Crystal record: Nb2Ti2CN (Pm)

This crystal was derived from Hf2Ti2CN (Pm; itself made from Ti2N by substitution) by replacing Hf by Nb.

Method
Structure relaxed by PBE in the program Quantum ESPRESSO. Relaxed separately: the machine-learned potential MACE-MPA-0.

Computing times, on virtual CPUs of a shared server
Method | k-points | One run
PBE (Quantum ESPRESSO) | 7×11×7 | 2.2 min on 6 CPUs
MS2 (VASP) | 7×11×7 | not given
MACE-MPA-0 | n/a | under 1 s on 1 CPU
One run is the wall time to compute the 6-atom cell from scratch, at fixed geometry with those k-points, plus any analysis of its bands, orbitals and charges, which differs between methods.

The density of states is a broadened average over interpolated bands, and can be 20% or more from the value at the Fermi level itself. The formation energy's elemental references include diamond-cubic C.

Structure
{"space_group": "Pm (No. 6)", "abc_angstrom": [4.967, 3.095, 5.2], "angles": [90, 90.26, 90], "sites": [["C", "1b", 0.4995, 0.5, 0.5116], ["N", "1a", 0.9975, 0, 0.9854], ["Ti", "1b", 0.7705, 0.5, 0.8263], ["Ti", "1a", 0.2681, 0, 0.6764], ["Nb", "1b", 0.2309, 0.5, 0.1779], ["Nb", "1a", 0.7336, 0, 0.3224]]}

Properties
Formation energy (eV/atom): PBE gives −0.885, MACE-MPA-0 gives −0.876
Volume per atom (Å³): PBE gives 13.32, MACE-MPA-0 gives 13.26
Bulk modulus (GPa): MACE-MPA-0 gives 216
Density of states at E_F (states/eV per atom): PBE gives 0.48

It has no band gap in PBE, and the states at the Fermi level are mainly Nb d and Ti d.

Stability
At 0 K, MACE-MPA-0 finds no imaginary vibration in a supercell of 48 atoms.